Relaxed structures: CsCuO

In CsCuO, every O atom was replaced by S or Se. Each began in the structure of CsCuO, and the atoms and the lattice relaxed within its symmetry.

CsCuO (Cmcm), relaxed in HSE06 (VASP):
{"group": "Cmcm", "cell": {"a": 5.872, "b": 10.744, "c": 5.149}, "sites": [["Cs", "4c", 0, 0.308, 0.75], ["Cu", "4a", 0, 0, 0], ["O", "4c", 0, 0.1204, 0.25]]}

CsCuO (Cmcm), relaxed in r2SCAN (VASP):
{"group": "Cmcm", "cell": {"a": 5.987, "b": 10.533, "c": 4.98}, "sites": [["Cs", "4c", 0, 0.3133, 0.75], ["Cu", "4a", 0, 0, 0], ["O", "4c", 0, 0.1265, 0.25]]}

CsCuO (Cmcm), relaxed in WC (GPAW):
{"group": "Cmcm", "cell": {"a": 5.901, "b": 10.395, "c": 4.974}, "sites": [["Cs", "4c", 0, 0.3118, 0.75], ["Cu", "4a", 0, 0, 0], ["O", "4c", 0, 0.129, 0.25]]}

CsCuO (Cmcm), relaxed in MS-PBEl (VASP):
{"group": "Cmcm", "cell": {"a": 6.06, "b": 10.865, "c": 5.059}, "sites": [["Cs", "4c", 0, 0.3122, 0.75], ["Cu", "4a", 0, 0, 0], ["O", "4c", 0, 0.1228, 0.25]]}

CsCuO (Cmcm), relaxed in AM05 (SIESTA):
{"group": "Cmcm", "cell": {"a": 5.858, "b": 10.381, "c": 4.954}, "sites": [["Cs", "4c", 0, 0.3133, 0.75], ["Cu", "4a", 0, 0, 0], ["O", "4c", 0, 0.1301, 0.25]]}

CsCuS (Cmcm), relaxed in HSE06 (VASP) (doubtful: two programs disagree under PBEsol):
{"group": "Cmcm", "cell": {"a": 6.948, "b": 12.055, "c": 5.623}, "sites": [["Cs", "4c", 0, 0.3075, 0.75], ["Cu", "4a", 0, 0, 0], ["S", "4c", 0, 0.1353, 0.25]]}

CsCuS (Cmcm), relaxed in PBEsol (VASP) (doubtful: two programs disagree under PBEsol):
{"group": "Cmcm", "cell": {"a": 6.899, "b": 11.713, "c": 5.361}, "sites": [["Cs", "4c", 0, 0.3177, 0.25], ["Cu", "4a", 0, 0, 0], ["S", "4c", 0, 0.1413, 0.75]]}

CsCuS (Cmcm), relaxed in r2SCAN (VASP) (doubtful: two programs disagree under PBEsol):
{"group": "Cmcm", "cell": {"a": 7.022, "b": 11.639, "c": 5.451}, "sites": [["Cs", "4c", 0, 0.3226, 0.25], ["Cu", "4a", 0, 0, 0], ["S", "4c", 0, 0.1414, 0.75]]}

CsCuS (Cmcm), relaxed in WC (GPAW):
{"group": "Cmcm", "cell": {"a": 6.891, "b": 11.71, "c": 5.368}, "sites": [["Cs", "4c", 0, 0.3176, 0.25], ["Cu", "4a", 0, 0, 0], ["S", "4c", 0, 0.1421, 0.75]]}

CsCuS (Cmcm), relaxed in MS-PBEl (VASP):
{"group": "Cmcm", "cell": {"a": 7.107, "b": 12.23, "c": 5.484}, "sites": [["Cs", "4c", 0, 0.3149, 0.25], ["Cu", "4a", 0, 0, 0], ["S", "4c", 0, 0.136, 0.75]]}

CsCuS (Cmcm), relaxed in AM05 (SIESTA):
{"group": "Cmcm", "cell": {"a": 6.88, "b": 11.902, "c": 5.265}, "sites": [["Cs", "4c", 0, 0.3207, 0.25], ["Cu", "4a", 0, 0, 0], ["S", "4c", 0, 0.143, 0.75]]}

CsCuSe (Cmcm), relaxed in PBEsol (VASP) (doubtful: two programs disagree under PBEsol):
{"group": "Cmcm", "cell": {"a": 7.135, "b": 12.362, "c": 5.413}, "sites": [["Cs", "4c", 0, 0.3218, 0.75], ["Cu", "4a", 0, 0, 0], ["Se", "4c", 0, 0.1458, 0.25]]}

CsCuSe (Cmcm), relaxed in r2SCAN (VASP) (doubtful: two programs disagree under PBEsol):
{"group": "Cmcm", "cell": {"a": 7.256, "b": 12.27, "c": 5.527}, "sites": [["Cs", "4c", 0, 0.3256, 0.25], ["Cu", "4a", 0, 0, 0], ["Se", "4c", 0, 0.1458, 0.75]]}

CsCuSe (Cmcm), relaxed in WC (GPAW):
{"group": "Cmcm", "cell": {"a": 7.128, "b": 12.33, "c": 5.417}, "sites": [["Cs", "4c", 0, 0.3223, 0.25], ["Cu", "4a", 0, 0, 0], ["Se", "4c", 0, 0.1467, 0.75]]}

CsCuSe (Cmcm), relaxed in MS-PBEl (VASP):
{"group": "Cmcm", "cell": {"a": 7.342, "b": 12.521, "c": 5.725}, "sites": [["Cs", "4c", 0, 0.3166, 0.25], ["Cu", "4a", 0, 0, 0], ["Se", "4c", 0, 0.1407, 0.75]]}

CsCuSe (Cmcm), relaxed in AM05 (SIESTA) (doubtful: it relaxed to a cell whose proportions differ from the given one's by over 8%):
{"group": "Cmcm", "cell": {"a": 7.091, "b": 12.541, "c": 5.277}, "sites": [["Cs", "4c", 0, 0.3273, 0.75], ["Cu", "4a", 0, 0, 0], ["Se", "4c", 0, 0.1491, 0.25]]}
